Relaxed structures: In3Ag5O4

In In3Ag5O4 at 5 GPa, every Ag atom was replaced by Li, Na, Au or Hg. Each began in the structure of In3Ag5O4, and the atoms and the lattice relaxed at 5 GPa within its symmetry.

In3Ag5O4 (C2/m), at 5 GPa, relaxed in PBE (VASP):
{"group": "C2/m", "cell": {"a": 8.689, "b": 6.63, "c": 6.93, "beta": 91.73}, "sites": [["Ag", "2d", 0, 0.5, 0.5], ["Ag", "8j", 0.1748, 0.2487, 0.2542], ["In", "2a", 0, 0, 0], ["In", "2b", 0, 0.5, 0], ["In", "2c", 0, 0, 0.5], ["O", "4i", 0.2397, 0.5, 0.9495], ["O", "4i", 0.2469, 0, 0.5479]]}

In3Ag5O4 (C2/m), at 5 GPa, relaxed in PBEsol (SIESTA):
{"group": "C2/m", "cell": {"a": 8.807, "b": 6.502, "c": 6.533, "beta": 90.9}, "sites": [["Ag", "2d", 0, 0.5, 0.5], ["Ag", "8j", 0.1799, 0.2484, 0.2535], ["In", "2a", 0, 0, 0], ["In", "2b", 0, 0.5, 0], ["In", "2c", 0, 0, 0.5], ["O", "4i", 0.2474, 0.5, 0.491], ["O", "4i", 0.2494, 0.5, 0.0045]]}

In3Li5O4 (C2/m), at 5 GPa, relaxed in PBE (VASP):
{"group": "C2/m", "cell": {"a": 8.732, "b": 5.752, "c": 5.765, "beta": 90.03}, "sites": [["In", "2a", 0, 0, 0], ["In", "2b", 0, 0.5, 0], ["In", "2c", 0, 0, 0.5], ["Li", "2d", 0, 0.5, 0.5], ["Li", "8j", 0.25, 0.25, 0.261], ["O", "4i", 0.2046, 0.5, 0.5], ["O", "4i", 0.2477, 0.5, 0.0001]]}

In3Li5O4 (C2/m), at 5 GPa, relaxed in PBEsol (SIESTA):
{"group": "C2/m", "cell": {"a": 8.696, "b": 5.696, "c": 5.71, "beta": 90.03}, "sites": [["In", "2a", 0, 0, 0], ["In", "2b", 0, 0.5, 0], ["In", "2c", 0, 0, 0.5], ["Li", "2d", 0, 0.5, 0.5], ["Li", "8j", 0.25, 0.25, 0.2592], ["O", "4i", 0.2057, 0.5, 0.5001], ["O", "4i", 0.2478, 0.5, 0.0003]]}

In3Na5O4 (Cmmm), at 5 GPa, relaxed in PBE (VASP):
{"group": "Cmmm", "cell": {"a": 6.575, "b": 8.868, "c": 6.597}, "sites": [["In", "2a", 0, 0, 0], ["In", "2b", 0, 0.5, 0], ["In", "2d", 0, 0, 0.5], ["Na", "2c", 0, 0.5, 0.5], ["Na", "8m", 0.25, 0.25, 0.2501], ["O", "4i", 0, 0.2554, 0], ["O", "4j", 0, 0.2394, 0.5]]}

In3Na5O4 (Cmmm), at 5 GPa, relaxed in PBEsol (SIESTA):
{"group": "Cmmm", "cell": {"a": 6.481, "b": 8.83, "c": 6.505}, "sites": [["In", "2a", 0, 0, 0], ["In", "2b", 0, 0.5, 0], ["In", "2d", 0, 0, 0.5], ["Na", "2c", 0, 0.5, 0.5], ["Na", "8m", 0.25, 0.25, 0.25], ["O", "4i", 0, 0.2549, 0], ["O", "4j", 0, 0.2405, 0.5]]}

In3Au5O4 (C2/m), at 5 GPa, relaxed in PBE (VASP):
{"group": "C2/m", "cell": {"a": 7.746, "b": 7.228, "c": 7.091, "beta": 93.58}, "sites": [["Au", "2d", 0, 0.5, 0.5], ["Au", "8j", 0.1797, 0.2541, 0.3092], ["In", "2a", 0, 0, 0], ["In", "2b", 0, 0.5, 0], ["In", "2c", 0, 0, 0.5], ["O", "4i", 0.1489, 0, 0.7703], ["O", "4i", 0.2366, 0.5, 0.8574]]}

In3Hg5O4 (C2/m), at 5 GPa, relaxed in PBE (VASP):
{"group": "C2/m", "cell": {"a": 9.856, "b": 6.846, "c": 6.678, "beta": 97.85}, "sites": [["Hg", "2d", 0, 0.5, 0.5], ["Hg", "8j", 0.1929, 0.2473, 0.2691], ["In", "2a", 0, 0, 0], ["In", "2b", 0, 0.5, 0], ["In", "2c", 0, 0, 0.5], ["O", "4i", 0.1342, 0.5, 0.7738], ["O", "4i", 0.1387, 0, 0.7693]]}
